Relaxed structures: In4P3Sb

In In4P3Sb, a fraction x of the P atoms was replaced by As. Every composition used one cell of 8 atoms with 3 of these sites, and the atoms and the lattice relaxed.

In4P3Sb (P-43m), relaxed in LAK (VASP):
{"group": "P-43m", "cell": {"a": 6.16}, "sites": [["In", "4e", 0.2615, 0.2615, 0.7385], ["P", "3c", 0, 0.5, 0.5], ["Sb", "1a", 0, 0, 0]]}

In4AsP2Sb (P-42m), relaxed in LAK (VASP):
{"group": "P-42m", "cell": {"a": 6.2, "c": 6.239}, "sites": [["As", "1d", 0.5, 0.5, 0], ["In", "4n", 0.2573, 0.2573, 0.2671], ["P", "2f", 0, 0.5, 0.5], ["Sb", "1a", 0, 0, 0]]}

In4As2PSb (P-42m), relaxed in LAK (VASP):
{"group": "P-42m", "cell": {"a": 6.285, "c": 6.262}, "sites": [["As", "2f", 0, 0.5, 0.5], ["In", "4n", 0.2623, 0.2623, 0.7468], ["P", "1d", 0.5, 0.5, 0], ["Sb", "1a", 0, 0, 0]]}

In4As2PSb (P-42m), relaxed in LDA (CP2K):
{"group": "P-42m", "cell": {"a": 6.108, "c": 6.088}, "sites": [["As", "2f", 0, 0.5, 0.5], ["In", "4n", 0.2621, 0.2621, 0.7465], ["P", "1d", 0.5, 0.5, 0], ["Sb", "1a", 0, 0, 0]]}

In4As3Sb (P-43m), relaxed in r2SCAN (VASP):
{"group": "P-43m", "cell": {"a": 6.226}, "sites": [["As", "3c", 0, 0.5, 0.5], ["In", "4e", 0.2582, 0.2582, 0.7418], ["Sb", "1a", 0, 0, 0]]}

In4As3Sb (P-43m), relaxed in LAK (VASP):
{"group": "P-43m", "cell": {"a": 6.334}, "sites": [["As", "3c", 0, 0.5, 0.5], ["In", "4e", 0.2587, 0.2587, 0.7413], ["Sb", "1a", 0, 0, 0]]}
